Relaxed structures: SnTe

Films of SnTe with (110) faces were cut to different thicknesses. Each has the bulk's composition, and bare surfaces. The in-plane lattice was held at the bulk's, and all atoms relaxed.

The (110) surface of SnTe (Fm-3m), 6.8 Å film, relaxed in PBE (VASP):
6
Lattice="4.5343 0 0 0 6.4125 0 0 0 17.5228" pbc="T T F"
Te 2.267 0 6.587
Sn 2.267 3.206 6.659
Sn 0 0 8.761
Te 0 3.206 8.761
Te 2.267 0 10.936
Sn 2.267 3.206 10.863

The (110) surface of SnTe (Fm-3m), 9.0 Å film, relaxed in PBE (VASP):
8
Lattice="4.5343 0 0 0 6.4125 0 0 0 19.7842" pbc="T T F"
Te 2.267 0 6.409
Sn 2.267 3.206 6.72
Sn 0 0 8.372
Te 0 3.206 8.677
Te 2.267 0 11.107
Sn 2.267 3.206 11.412
Sn 0 0 13.064
Te 0 3.206 13.375

The (110) surface of SnTe (Fm-3m), 11.3 Å film, relaxed in PBE (VASP):
10
Lattice="4.5343 0 0 0 6.4125 0 0 0 22.0455" pbc="T T F"
Te 2.267 0 6.561
Sn 2.267 3.206 6.697
Sn 0 0 8.638
Te 0 3.206 8.719
Te 2.267 0 11.023
Sn 2.267 3.206 11.023
Te 0 3.206 13.327
Sn 0 0 13.407
Sn 2.267 3.206 15.349
Te 2.267 0 15.485

The (110) surface of SnTe (Fm-3m), 13.6 Å film, relaxed in PBE (VASP):
12
Lattice="4.5343 0 0 0 6.4125 0 0 0 24.3069" pbc="T T F"
Te 2.267 0 6.371
Sn 2.267 3.206 6.666
Sn 0 0 8.353
Te 0 3.206 8.636
Te 2.267 0 11.007
Sn 2.267 3.206 11.285
Sn 0 0 13.022
Te 0 3.206 13.3
Te 2.267 0 15.671
Sn 2.267 3.206 15.954
Sn 0 0 17.641
Te 0 3.206 17.936
